Computed properties of AgZn5AlSn (R3m)

This crystal was modelled from AgCu5AlSn (R3m; itself made from Cu3Sn by substitution) by replacing Cu by Zn.

How was it computed?
The geometry is from PBEsol (GPAW, 550 eV cutoff) under symmetry constraints. Values from the machine-learned potential PET-OMat-S follow a separate relaxation.

Computing times, on virtual CPUs of a shared server
Method | k-points | One run
PBEsol (GPAW) | 10×10×10 | 5.6 min on 8 CPUs
PET-OMat-S | n/a | under 1 s on 1 CPU
One run is the wall time to compute the 8-atom cell from scratch, at fixed geometry with those k-points, plus any analysis of its bands, orbitals and charges, which differs between methods.

The cell's proportions changed by 25% as it relaxed. A machine-learned potential finds that this structure, once disturbed, distorts and gains at least 49 meV per atom. The density of states is a broadened average over interpolated bands, and can be 20% or more from the value at the Fermi level itself.

Where are the atoms?
The crystal is trigonal, R3m (No. 160, hexagonal axes), with a = 4.222 Å, c = 26.848 Å. Its sites are Al 3a (0, 0, 0.0005); Zn 3a (0, 0, 0.7380), 3a (0, 0, 0.5985), 3a (0, 0, 0.8958), 3a (0, 0, 0.2856), 3a (0, 0, 0.3816); Ag 3a (0, 0, 0.1051); Sn 3a (0, 0, 0.4949).

What does the calculation predict?
Method | Formation energy (eV/atom) | Volume per atom (Å³) | Density of states at E_F (states/eV per atom)
PBEsol | 0.092 | 17.27 | 0.31
PET-OMat-S | 0.079 | 18.24 | n/a

It has no band gap in PBEsol.

What is known of its stability?
At 0 K, PET-OMat-S finds it unstable against strain. In PBEsol it is unstable against its elements.